Relaxed structures: Cs2AgSbCl6

In Cs2AgSbCl6, every Sb atom was replaced by P, Y or In. Each began in the structure of Cs2AgSbCl6, and the atoms and the lattice relaxed within its symmetry.

Cs2AgPCl6 (Fm-3m), unstable to distortion according to a learned potential, relaxed in r2SCAN (VASP):
{"group": "Fm-3m", "cell": {"a": 10.299}, "sites": [["Ag", "4b", 0, 0, 0.5], ["Cl", "24e", 0, 0, 0.2366], ["Cs", "8c", 0.25, 0.25, 0.25], ["P", "4a", 0, 0, 0]]}

Cs2AgPCl6 (Fm-3m), unstable to distortion according to a learned potential, relaxed in PBEsol (VASP):
{"group": "Fm-3m", "cell": {"a": 10.151}, "sites": [["Ag", "4b", 0, 0, 0.5], ["Cl", "24e", 0, 0, 0.2379], ["Cs", "8c", 0.25, 0.25, 0.25], ["P", "4a", 0, 0, 0]]}

Cs2AgYCl6 (Fm-3m), relaxed in r2SCAN (VASP):
{"group": "Fm-3m", "cell": {"a": 10.709}, "sites": [["Ag", "4b", 0, 0, 0.5], ["Cl", "24e", 0, 0, 0.2453], ["Cs", "8c", 0.25, 0.25, 0.25], ["Y", "4a", 0, 0, 0]]}

Cs2AgInCl6 (Fm-3m), relaxed in r2SCAN (VASP):
{"group": "Fm-3m", "cell": {"a": 10.509}, "sites": [["Ag", "4b", 0, 0, 0.5], ["Cl", "24e", 0, 0, 0.2416], ["Cs", "8c", 0.25, 0.25, 0.25], ["In", "4a", 0, 0, 0]]}

Cs2AgYCl6 (Fm-3m), held on the lattice of Cs2AgSbCl6, relaxed in r2SCAN (VASP):
{"group": "Fm-3m", "cell": {"a": 10.695}, "sites": [["Ag", "4b", 0, 0, 0.5], ["Cl", "24e", 0, 0, 0.2455], ["Cs", "8c", 0.25, 0.25, 0.25], ["Y", "4a", 0, 0, 0]]}

Cs2AgYCl6 (Fm-3m), held on the lattice of Cs2AgSbCl6, relaxed in PBEsol (VASP):
{"group": "Fm-3m", "cell": {"a": 10.566}, "sites": [["Ag", "4b", 0, 0, 0.5], ["Cl", "24e", 0, 0, 0.2466], ["Cs", "8c", 0.25, 0.25, 0.25], ["Y", "4a", 0, 0, 0]]}
